HfTi2Ag3 (P4/mmm)

This crystal was built from HfTi2Zn3 (P4/mmm) by replacing Zn by Ag.

Method
Our DFT code relaxed the cell in r2SCAN, with our DFT code's soft PAW datasets, plane waves to 500 eV, Gaussian smearing of 0.1 eV. A copy was also relaxed with the hybrid HSE06 (our DFT code) and PBEsol (our DFT code).

Computing times, on virtual CPUs of a shared AMD EPYC server
Method | k-points | One run
r2SCAN (our DFT code) | 12×12×4 | 65 s on 1 CPU
PBEsol (our DFT code) | 12×12×4 | 39 s on 1 CPU
r2SCAN (our DFT code, second run) | 12×12×4 | 65 s on 1 CPU
HSE06 (our DFT code) | 11×11×4 | 35 s on 8 CPUs
RPA@r2SCAN (VASP) | n/a | not given
One run is the wall time to compute the 6-atom cell from scratch, at fixed geometry with those k-points, plus any analysis of its bands, orbitals and charges, which differs between methods. The RPA's time for a cell covers about twenty starts of its program, on the primitive cell and several k-meshes, which count as one run.

The cell's proportions changed by 48% as it relaxed. HSE06 tends to make a metal's bands too wide and its moments too large, so a GGA is often nearer to measurement. The density of states is a broadened average over interpolated bands, and can be 20% or more from the value at the Fermi level itself.

Structure
data_HfTi2Ag3
_symmetry_space_group_name_H-M 'P4/mmm'
_symmetry_Int_Tables_number 123
_cell_length_a 2.878
_cell_length_b 2.878
_cell_length_c 12.743
_cell_angle_alpha 90
_cell_angle_beta 90
_cell_angle_gamma 90
loop_
_atom_site_label
_atom_site_fract_x
_atom_site_fract_y
_atom_site_fract_z
Ti1 0 0 0.3376
Ag1 0.5 0.5 0.5
Ag2 0.5 0.5 0.1754
Hf1 0 0 0

Properties
Formation energy (eV/atom): r2SCAN gives 0.137, HSE06 gives 0.213, PBEsol gives 0.056
Volume per atom (Å³): r2SCAN gives 17.59, HSE06 gives 17.81, PBEsol gives 17.05
Bulk modulus (GPa): PBEsol gives 127
Density of states at E_F (states/eV per atom): r2SCAN gives 1.20, HSE06 gives 0.97, PBEsol gives 1.16
Highest phonon at Γ (cm⁻¹): r2SCAN gives 206, HSE06 gives 204, PBEsol gives 212

It has no band gap in r2SCAN. It has none in HSE06 either.

Stability
At 0 K, r2SCAN finds no imaginary vibration at the zone centre. In r2SCAN it is unstable against its elements. The RPA's numerical error is about 5 meV per atom in a crystal with a clear gap and 15 in one without, or at times three times that, so it doesn't resolve smaller differences. In RPA@r2SCAN (VASP), at the r2SCAN geometry, this crystal's formation energy from the elements is 0.138 eV/atom.